Relaxed structures: La2Mn2O5

Shear strain was applied to La2Mn2O5 between [001] and [010]. The strain is the decrease of the right angle between them, in hundredths of a radian. Only the atoms relaxed in the strained cells.

La2Mn2O5 (Pbam), spin-polarized, relaxed in PBEsol (Quantum ESPRESSO):
{"group": "Pbam", "cell": {"a": 5.331, "b": 10.637, "c": 3.88}, "sites": [["La", "4g", 0.2146, 0.1322, 0], ["Mn", "4h", 0.1999, 0.3924, 0.5], ["O", "2b", 0, 0, 0.5], ["O", "4g", 0.2107, 0.3907, 0], ["O", "4h", 0.0689, 0.7263, 0.5]]}

La2Mn2O5 (Pbam), +1.5% shear strain between [001] and [010], spin-polarized, relaxed in r2SCAN (VASP):
{"group": "P2_1/c", "cell": {"a": 3.963, "b": 5.422, "c": 10.768, "beta": 90.86}, "sites": [["La", "4e", 0.0037, 0.7201, 0.6294], ["Mn", "4e", 0.4994, 0.7048, 0.8881], ["O", "2b", 0.5, 0, 0], ["O", "4e", 0, 0.7108, 0.8892], ["O", "4e", 0.494, 0.0821, 0.2772]]}

La2Mn2O5 (Pbam), +1.5% shear strain between [001] and [010], spin-polarized, relaxed in PBEsol (Quantum ESPRESSO):
{"group": "P2_1/c", "cell": {"a": 3.881, "b": 5.331, "c": 10.639, "beta": 90.86}, "sites": [["La", "4e", 0.0048, 0.715, 0.6321], ["Mn", "4e", 0.4991, 0.7003, 0.8923], ["O", "2b", 0.5, 0, 0], ["O", "4e", 0.0003, 0.2107, 0.6093], ["O", "4e", 0.4931, 0.0688, 0.2736]]}

La2Mn2O5 (Pbam), +3% shear strain between [001] and [010], spin-polarized, relaxed in r2SCAN (VASP):
{"group": "P2_1/c", "cell": {"a": 3.963, "b": 5.422, "c": 10.769, "beta": 91.72}, "sites": [["La", "4e", 0.0081, 0.7201, 0.6294], ["Mn", "4e", 0.499, 0.7048, 0.8881], ["O", "2b", 0.5, 0, 0], ["O", "4e", 0.0001, 0.7103, 0.8895], ["O", "4e", 0.4876, 0.0819, 0.2771]]}

La2Mn2O5 (Pbam), +3% shear strain between [001] and [010], spin-polarized, relaxed in PBEsol (Quantum ESPRESSO):
{"group": "P2_1/c", "cell": {"a": 3.881, "b": 5.331, "c": 10.64, "beta": 91.72}, "sites": [["La", "4e", 0.0092, 0.7151, 0.632], ["Mn", "4e", 0.4982, 0.7004, 0.8923], ["O", "2b", 0.5, 0, 0], ["O", "4e", 0.0006, 0.2104, 0.6091], ["O", "4e", 0.4865, 0.0689, 0.2738]]}

La2Mn2O5 (Pbam), +4.5% shear strain between [001] and [010], spin-polarized, relaxed in r2SCAN (VASP):
{"group": "P2_1/c", "cell": {"a": 3.964, "b": 5.422, "c": 10.77, "beta": 92.58}, "sites": [["La", "4e", 0.0118, 0.7206, 0.6292], ["Mn", "4e", 0.4986, 0.7049, 0.8881], ["O", "2b", 0.5, 0, 0], ["O", "4e", 0.0002, 0.7097, 0.89], ["O", "4e", 0.4817, 0.0815, 0.277]]}

La2Mn2O5 (Pbam), +4.5% shear strain between [001] and [010], spin-polarized, relaxed in PBEsol (Quantum ESPRESSO):
{"group": "P2_1/c", "cell": {"a": 3.881, "b": 5.331, "c": 10.642, "beta": 92.58}, "sites": [["La", "4e", 0.0132, 0.7154, 0.6318], ["Mn", "4e", 0.4973, 0.7006, 0.8924], ["O", "2b", 0.5, 0, 0], ["O", "4e", 0.001, 0.21, 0.6088], ["O", "4e", 0.4803, 0.0689, 0.2741]]}
